Orthorhombic Gd2Cu3P4 from first principles

The starting structure is that of Ba2Cu3P4 (Ibam), with Ba replaced by Gd.

VASP relaxed the atoms and the lattice in PBE+U, with PBE PAW potentials (P, Cu, Gd), a 520 eV cutoff, Gaussian smearing of 0.1 eV, U = 6 eV on Gd f and 5×5×5 k-points along the computed cell's own vectors. The spins are collinear and spin–orbit coupling is left out, so no moment has an orbital part. An atom's moment is the part within a sphere round it, so the atoms' moments needn't add up to the cell's. In a test, a search of spin orders like the one below ended with antiparallel spins for three in four known antiferromagnets, and with parallel ones for seven in eight ferromagnets.

Computing times, on virtual CPUs of a shared server
Method | k-points | Work | Runs | Total CPU time
PBE+U (VASP) | 5×5×5 | 1 cell of 18 atoms, relaxed | 8 | 28 h
A total includes any relaxation, mostly from another method's geometry, and further runs for band edges, spin states, other properties or references, whose cells and meshes can differ.

The PBE+U formation energy is against the pure elements, each relaxed by the same method, and has no fitted corrections. In a test on known compounds, such values lay typically 0.05 eV per atom from measured enthalpies, and over 0.18 in one case of ten. It doesn't show whether the crystal is stable against other compounds.

The crystal is orthorhombic (Ibam). Its 18-atom cell in POSCAR format:
Gd2Cu3P4
1.0
-4.9324 5.5453 2.7588
4.9324 -5.5453 2.7588
4.9324 5.5453 -2.7588
P Cu Gd
8 6 4
Direct
0.8722 0.3638 0.236
0.1278 0.6362 0.764
0.6278 0.8638 0.4915
0.3722 0.1362 0.5085
0.6108 0.6251 0.2359
0.3892 0.3749 0.7641
0.1108 0.8749 0.9857
0.8892 0.1251 0.0143
0.25 0.75 0.5
0.75 0.25 0.5
0.0066 0.25 0.7566
0.4934 0.25 0.2434
0.5066 0.75 0.7566
0.9934 0.75 0.2434
0.1225 0.2439 0.3664
0.8775 0.7561 0.6336
0.3775 0.7439 0.1213
0.6225 0.2561 0.8787

Spin moments in μB, in the same order of atoms:
PBE+U: −0.02 0.02 −0.02 0.02 −0.03 0.03 0.03 −0.03 0.00 0.00 0.00 0.00 0.00 0.00 6.91 −6.91 6.91 −6.91

Property | Method and value
Net spin moment of the 18-atom cell | PBE+U gives 0.00 μB
Formation energy | PBE+U gives −0.687 eV/atom
Volume | PBE+U gives 16.77 Å³ per atom

In PBE+U the state given has antiparallel spins that cancel, and no gap or one of under 0.1 eV. Its spins started with sizes of 7 μB on Gd. The crystal was first relaxed from a start with parallel spins, and two other patterns of signs were then tried at that geometry. The lower lay 3 meV per atom of Gd below the first state, so it was relaxed in its turn and is the one given. The first had parallel spins, with a net moment of 28.85 μB for this cell. So small a difference leaves the true order open. The relaxation kept the symmetry of the atoms and their starting spins. Any distortions of under 0.02 Å were then averaged out.